Computed properties of C12H24N2Se2 (P-1)

This crystal was derived from C12H24N2S2 (P-1) by replacing S by Se.

Method
The geometry is from HSE06+D3 (VASP, 520 eV cutoff) under symmetry constraints. Single-point runs followed with G0W0@HSE06 (VASP).

Computing times, on virtual CPUs of a shared AMD EPYC server
Method | k-points | One run
HSE06+D3 (VASP) | 4×3×2 | not given
r2SCAN+D3(BJ) (our DFT code) | 5×4×2 | 89 s on 1 CPU
r2SCAN+D3(BJ)-ATM+SOC (our DFT code) | 5×4×2 | 97 s on 2 CPUs
TASK (VASP) | 5×4×2 | not given
DSH (our DFT code) | 3×2×1 | 73 s on 1 CPU
G0W0@HSE06 (VASP) | 3×2×1 | not given
evGW@r2SCAN (VASP) | 3×2×1 | not given
One run is the wall time to compute the 40-atom cell from scratch, at fixed geometry with those k-points, plus any analysis of its bands, orbitals and charges, which differs between methods. One run of DSH (our DFT code) leaves out the run for its permittivity. Semilocal runs correct the energies, forces and stresses of HSE06+D3 (VASP) for a coarse k-mesh, and a single run's time leaves them out.

The G0W0@HSE06 gap is rough, as its basis and k-mesh aren't fully converged. HSE06+D3 (VASP): In tests on layered crystals, this functional mostly had a layer's own lattice within 1%, but put the layers 2 to 3% too far apart. The HSE06+D3 k-mesh is coarse, which can put its gap about 0.05 eV off.

Structure
The crystal is triclinic, P-1 (No. 2), with a = 4.700 Å, b = 6.171 Å, c = 13.854 Å, α = 81.9°, β = 82.9°, γ = 70.0°. Its sites are H 2i (0.236, 0.168, 0.9621), 2i (0.241, 0.691, 0.1754), 2i (0.027, 0.030, 0.8493), 2i (0.434, 0.159, 0.7539), 2i (0.181, 0.445, 0.7384), 2i (0.132, 0.679, 0.3583), 2i (0.024, 0.092, 0.2917), 2i (0.639, 0.155, 0.3348), 2i (0.921, 0.074, 0.4184), 2i (0.286, 0.464, 0.5611), 2i (0.229, 0.262, 0.4937), 2i (0.538, 0.175, 0.5667); C 2i (0.058, 0.513, 0.0466), 2i (0.002, 0.786, 0.1654), 2i (0.196, 0.263, 0.7443), 2i (0.106, 0.213, 0.6498), 2i (0.870, 0.040, 0.3483), 2i (0.299, 0.283, 0.5630); N 2i (0.070, 0.283, 0.9213); Se 2i (0.353, 0.278, 0.1076).

Properties
Method | Band gap (eV) | Volume per atom (Å³) | Harmonic-mean electron mass (m_e)
HSE06+D3 | 2.47 | 9.31 | 2.955
G0W0@HSE06 | 4.29 | n/a | n/a

In HSE06+D3 the gap is indirect; the conduction edge is mainly N p and C p. evGW@r2SCAN tends to overestimate gaps. The self-consistent evGW@r2SCAN in the program VASP gives a band gap of 4.65 eV. rVV10 in our DFT code disagrees on the band gap, giving 1.33 eV.

Stability
At 0 K, rVV10 in our DFT code finds no imaginary vibration at the zone centre.